Relaxed structures: TiSiO4

Films of TiSiO4 with (100) faces were cut to different thicknesses. Each has the bulk's composition, and bare surfaces. Indices refer to the conventional cell of the ordered crystal (Cmmm). The in-plane lattice was held at the bulk's, and all atoms relaxed.

The (100) surface of TiSiO4 (Cmmm), 12.6 Å film, relaxed in PBE (VASP):
24
Lattice="2.8053 0 0 0 6.3603 0 0 0 25.085" pbc="T T F"
O 0 3.18 6.447
Ti 1.403 3.18 7.591
O 1.403 1.11 7.659
O 1.403 5.251 7.659
Si 0 0 7.972
O 0 3.18 9.062
O 0 0 9.656
Si 0 3.18 10.777
O 1.403 2.016 10.925
O 1.403 4.345 10.925
Ti 1.403 0 11.054
O 0 0 12.303
O 0 3.18 12.782
Ti 1.403 3.18 14.031
O 1.403 1.164 14.16
O 1.403 5.196 14.16
Si 0 0 14.308
O 0 3.18 15.429
O 0 0 16.023
Si 0 3.18 17.113
O 1.403 2.071 17.426
O 1.403 4.29 17.426
Ti 1.403 0 17.494
O 0 0 18.638

The (100) surface of TiSiO4 (Cmmm), 15.7 Å film, relaxed in PBE (VASP):
30
Lattice="2.8053 0 0 0 6.3603 0 0 0 28.2328" pbc="T T F"
O 0 3.18 6.524
O 1.403 1.108 7.664
Ti 1.403 3.18 7.669
O 1.403 5.253 7.664
Si 0 0 7.956
O 0 3.18 9.139
O 0 0 9.647
Si 0 3.18 10.884
Ti 1.403 0 11.014
O 1.403 2 10.963
O 1.403 4.36 10.963
O 0 0 12.289
O 0 3.18 12.787
Si 0 0 14.116
O 1.403 1.15 14.116
Ti 1.403 3.18 14.116
O 1.403 5.21 14.116
O 0 3.18 15.446
O 0 0 15.944
Ti 1.403 0 17.219
O 1.403 2 17.27
Si 0 3.18 17.349
O 1.403 4.36 17.27
O 0 0 18.586
O 0 3.18 19.094
Si 0 0 20.276
O 1.403 1.108 20.569
Ti 1.403 3.18 20.563
O 1.403 5.253 20.569
O 0 3.18 21.709
